Relaxed structures: Ag3Cu2

Films of Ag3Cu2 with (101) faces were cut to different thicknesses. Each has the bulk's composition, and bare surfaces. The in-plane lattice was held at the bulk's, and all atoms relaxed.

Ag3Cu2 (P4/nmm), relaxed in PBEsol:
{"group": "P4/nmm", "origin": 2, "cell": {"a": 2.84, "c": 18.022}, "sites": [["Ag", "2c", 0.25, 0.25, 0.3288], ["Ag", "2c", 0.25, 0.25, 0.5571], ["Ag", "2c", 0.25, 0.25, 0.7855], ["Cu", "2c", 0.25, 0.25, 0.1171], ["Cu", "2c", 0.25, 0.25, 0.9611]]}

Ag3Cu2 (P4/nmm), relaxed in r2SCAN+D3(BJ)-ATM:
{"group": "P4/nmm", "origin": 2, "cell": {"a": 2.854, "c": 18.138}, "sites": [["Ag", "2c", 0.25, 0.25, 0.3279], ["Ag", "2c", 0.25, 0.25, 0.5574], ["Ag", "2c", 0.25, 0.25, 0.7872], ["Cu", "2c", 0.25, 0.25, 0.1154], ["Cu", "2c", 0.25, 0.25, 0.9615]]}

The (101) surface of Ag3Cu2 (P4/nmm), 5.6 Å film, relaxed in r2SCAN:
20
Lattice="18.4102 0 0 0 2.8674 0 0 0 18.4112" pbc="T T F"
Ag 14.753 1.434 6.154
Cu 1.226 1.434 7.107
Cu 17.167 1.434 7.13
Ag 12.81 0 7.644
Ag 10.354 1.434 7.855
Ag 7.901 0 8.035
Ag 5.434 1.434 8.23
Cu 15.499 0 8.254
Ag 2.961 0 8.447
Cu 0.041 0 8.629
Cu 16.808 1.434 9.782
Ag 13.888 1.434 9.964
Ag 11.415 0 10.181
Cu 1.349 1.434 10.157
Ag 8.947 1.434 10.377
Ag 6.494 0 10.556
Ag 4.039 1.434 10.768
Cu 15.623 0 11.304
Cu 18.092 0 11.282
Ag 2.096 0 12.257

The (101) surface of Ag3Cu2 (P4/nmm), 5.6 Å film, relaxed in PBEsol:
20
Lattice="18.2456 0 0 0 2.8394 0 0 0 18.4112" pbc="T T F"
Ag 14.604 1.42 6.169
Cu 1.232 1.42 7.094
Cu 17.013 1.42 7.123
Ag 12.692 0 7.663
Ag 10.261 1.42 7.87
Ag 7.834 0 8.058
Cu 15.343 0 8.252
Ag 5.393 1.42 8.257
Ag 2.94 0 8.457
Cu 0.052 0 8.63
Cu 16.646 1.42 9.781
Ag 13.758 1.42 9.955
Ag 11.305 0 10.155
Cu 1.356 1.42 10.159
Ag 8.865 1.42 10.353
Ag 6.438 0 10.541
Ag 4.007 1.42 10.749
Cu 15.467 0 11.317
Cu 17.931 0 11.289
Ag 2.095 0 12.242

The (101) surface of Ag3Cu2 (P4/nmm), 8.4 Å film, relaxed in r2SCAN:
30
Lattice="18.4102 0 0 0 2.8674 0 0 0 21.2163" pbc="T T F"
Ag 14.276 1.434 6.583
Ag 7.913 0 7.037
Cu 17.117 1.434 7.019
Cu 1.293 1.434 7.486
Ag 11.998 0 7.622
Ag 5.582 1.434 7.851
Cu 15.607 0 8.295
Ag 3.239 0 8.691
Cu 18.175 0 8.67
Ag 9.758 1.434 8.673
Ag 13.673 1.434 9.491
Ag 7.329 0 9.738
Cu 1.334 1.434 9.989
Cu 16.63 1.434 9.986
Ag 11.441 0 10.573
Ag 4.962 1.434 10.643
Cu 15.069 0 11.227
Cu 18.183 0 11.23
Ag 9.074 1.434 11.478
Ag 2.73 0 11.725
Ag 6.644 0 12.543
Ag 13.164 1.434 12.525
Cu 16.638 1.434 12.546
Cu 0.795 1.434 12.922
Ag 10.821 0 13.365
Ag 4.404 1.434 13.594
Cu 15.11 0 13.731
Cu 17.696 0 14.197
Ag 8.49 1.434 14.179
Ag 2.127 0 14.633

The (101) surface of Ag3Cu2 (P4/nmm), 8.4 Å film, relaxed in PBEsol:
30
Lattice="18.2456 0 0 0 2.8394 0 0 0 21.2163" pbc="T T F"
Ag 14.118 1.42 6.615
Cu 16.953 1.42 7.015
Ag 7.866 0 7.068
Cu 1.297 1.42 7.491
Ag 11.882 0 7.668
Ag 5.558 1.42 7.878
Cu 15.451 0 8.305
Ag 3.237 0 8.698
Cu 18.004 0 8.677
Ag 9.666 1.42 8.711
Ag 13.538 1.42 9.505
Ag 7.269 0 9.74
Cu 1.348 1.42 9.974
Cu 16.464 1.42 9.999
Ag 11.332 0 10.582
Ag 4.924 1.42 10.635
Cu 14.908 0 11.242
Cu 18.038 0 11.217
Ag 8.987 1.42 11.477
Ag 2.718 0 11.711
Ag 6.591 0 12.506
Ag 13.019 1.42 12.518
Cu 16.498 1.42 12.539
Cu 0.806 1.42 12.911
Ag 10.698 0 13.338
Ag 4.374 1.42 13.548
Cu 14.959 0 13.726
Ag 8.391 1.42 14.148
Cu 17.549 0 14.201
Ag 2.138 0 14.602

The (101) surface of Ag3Cu2 (P4/nmm), 11.2 Å film, relaxed in r2SCAN:
40
Lattice="18.4102 0 0 0 2.8674 0 0 0 24.0213" pbc="T T F"
Ag 14.39 1.434 6.559
Ag 7.795 0 6.899
Cu 17.195 1.434 7.189
Ag 11.978 0 7.418
Cu 1.354 1.434 7.689
Ag 5.533 1.434 7.887
Cu 15.62 0 8.377
Ag 9.703 1.434 8.441
Ag 3.248 0 8.886
Cu 18.242 0 8.859
Ag 13.563 1.434 9.328
Ag 7.427 0 9.669
Cu 16.652 1.434 10.054
Cu 1.317 1.434 10.26
Ag 11.303 0 10.353
Ag 5.124 1.434 10.696
Cu 14.96 0 11.081
Cu 18.064 0 11.446
Ag 9.114 1.434 11.486
Ag 2.944 0 11.822
Ag 13.013 1.434 12.199
Ag 6.843 0 12.536
Cu 16.303 1.434 12.575
Cu 0.997 1.434 12.94
Ag 10.833 0 13.325
Ag 4.653 1.434 13.668
Cu 14.639 0 13.762
Cu 17.715 0 13.967
Ag 8.53 1.434 14.352
Ag 2.394 0 14.694
Ag 12.708 1.434 15.136
Cu 16.125 1.434 15.162
Ag 6.253 0 15.581
Cu 0.337 1.434 15.644
Ag 10.423 0 16.134
Cu 14.602 0 16.332
Ag 3.978 1.434 16.604
Cu 17.172 0 16.832
Ag 8.162 1.434 17.122
Ag 1.567 0 17.462

The (101) surface of Ag3Cu2 (P4/nmm), 11.2 Å film, relaxed in PBEsol:
40
Lattice="18.2456 0 0 0 2.8394 0 0 0 24.0213" pbc="T T F"
Ag 14.221 1.42 6.602
Ag 7.74 0 6.952
Cu 17.035 1.42 7.196
Ag 11.85 0 7.468
Cu 1.363 1.42 7.708
Ag 5.508 1.42 7.931
Cu 15.459 0 8.392
Ag 9.61 1.42 8.494
Ag 3.246 0 8.912
Cu 18.074 0 8.876
Ag 13.42 1.42 9.35
Ag 7.365 0 9.693
Cu 16.485 1.42 10.072
Cu 1.334 1.42 10.264
Ag 11.193 0 10.375
Ag 5.095 1.42 10.705
Cu 14.792 0 11.096
Cu 17.911 0 11.447
Ag 9.029 1.42 11.494
Ag 2.948 0 11.818
Ag 12.867 1.42 12.203
Ag 6.785 0 12.528
Cu 16.148 1.42 12.574
Cu 1.022 1.42 12.926
Ag 10.719 0 13.317
Ag 4.621 1.42 13.646
Cu 14.48 0 13.757
Cu 17.575 0 13.949
Ag 8.449 1.42 14.328
Ag 2.394 0 14.672
Ag 12.568 1.42 15.109
Cu 15.985 1.42 15.145
Ag 6.204 0 15.527
Cu 0.355 1.42 15.629
Ag 10.306 0 16.09
Cu 14.451 0 16.313
Ag 3.964 1.42 16.553
Cu 17.025 0 16.826
Ag 8.074 1.42 17.07
Ag 1.593 0 17.42

The (101) surface of Ag3Cu2 (P4/nmm), 11.2 Å film, relaxed in r2SCAN+D3(BJ)-ATM:
40
Lattice="18.361 0 0 0 2.8541 0 0 0 24.0213" pbc="T T F"
Ag 14.344 1.427 6.576
Ag 7.776 0 6.913
Cu 17.149 1.427 7.201
Ag 11.931 0 7.428
Cu 1.355 1.427 7.697
Ag 5.515 1.427 7.899
Cu 15.574 0 8.393
Ag 9.67 1.427 8.463
Ag 3.242 0 8.901
Cu 18.195 0 8.871
Ag 13.517 1.427 9.333
Ag 7.402 0 9.679
Cu 16.608 1.427 10.064
Cu 1.318 1.427 10.269
Ag 11.27 0 10.362
Ag 5.113 1.427 10.702
Cu 14.913 0 11.081
Cu 18.019 0 11.451
Ag 9.087 1.427 11.487
Ag 2.942 0 11.825
Ag 12.972 1.427 12.197
Ag 6.827 0 12.535
Cu 16.256 1.427 12.57
Cu 1.001 1.427 12.94
Ag 10.801 0 13.319
Ag 4.645 1.427 13.66
Cu 14.596 0 13.752
Cu 17.667 0 13.957
Ag 8.512 1.427 14.342
Ag 2.397 0 14.688
Ag 12.672 1.427 15.12
Cu 16.08 1.427 15.15
Ag 6.244 0 15.559
Cu 0.34 1.427 15.628
Ag 10.399 0 16.123
Cu 14.559 0 16.324
Ag 3.983 1.427 16.593
Cu 17.126 0 16.82
Ag 8.138 1.427 17.109
Ag 1.57 0 17.446
